Relaxed structures: PtCu3Al3

In PtCu3Al3, every Pt atom was replaced by Ru or Ir. Each began in the structure of PtCu3Al3, and the atoms and the lattice relaxed within its symmetry.

PtCu3Al3 (R3m), relaxed in PBEsol (VASP):
{"group": "R3m", "cell": {"a": 2.782, "c": 42.981}, "sites": [["Al", "3a", 0, 0, 0.1442], ["Al", "3a", 0, 0, 0.7174], ["Al", "3a", 0, 0, 0.9977], ["Cu", "3a", 0, 0, 0.4304], ["Cu", "3a", 0, 0, 0.5684], ["Cu", "3a", 0, 0, 0.857], ["Pt", "3a", 0, 0, 0.2848]]}

RuCu3Al3 (R3m), relaxed in PBEsol (VASP):
{"group": "R3m", "cell": {"a": 2.747, "c": 43.078}, "sites": [["Al", "3a", 0, 0, 0.1444], ["Al", "3a", 0, 0, 0.7172], ["Al", "3a", 0, 0, 0.9966], ["Cu", "3a", 0, 0, 0.4303], ["Cu", "3a", 0, 0, 0.5695], ["Cu", "3a", 0, 0, 0.8575], ["Ru", "3a", 0, 0, 0.2845]]}

IrCu3Al3 (R3m), relaxed in PBEsol (VASP):
{"group": "R3m", "cell": {"a": 2.763, "c": 42.959}, "sites": [["Al", "3a", 0, 0, 0.1444], ["Al", "3a", 0, 0, 0.7171], ["Al", "3a", 0, 0, 0.9968], ["Cu", "3a", 0, 0, 0.4303], ["Cu", "3a", 0, 0, 0.5691], ["Cu", "3a", 0, 0, 0.8574], ["Ir", "3a", 0, 0, 0.2849]]}
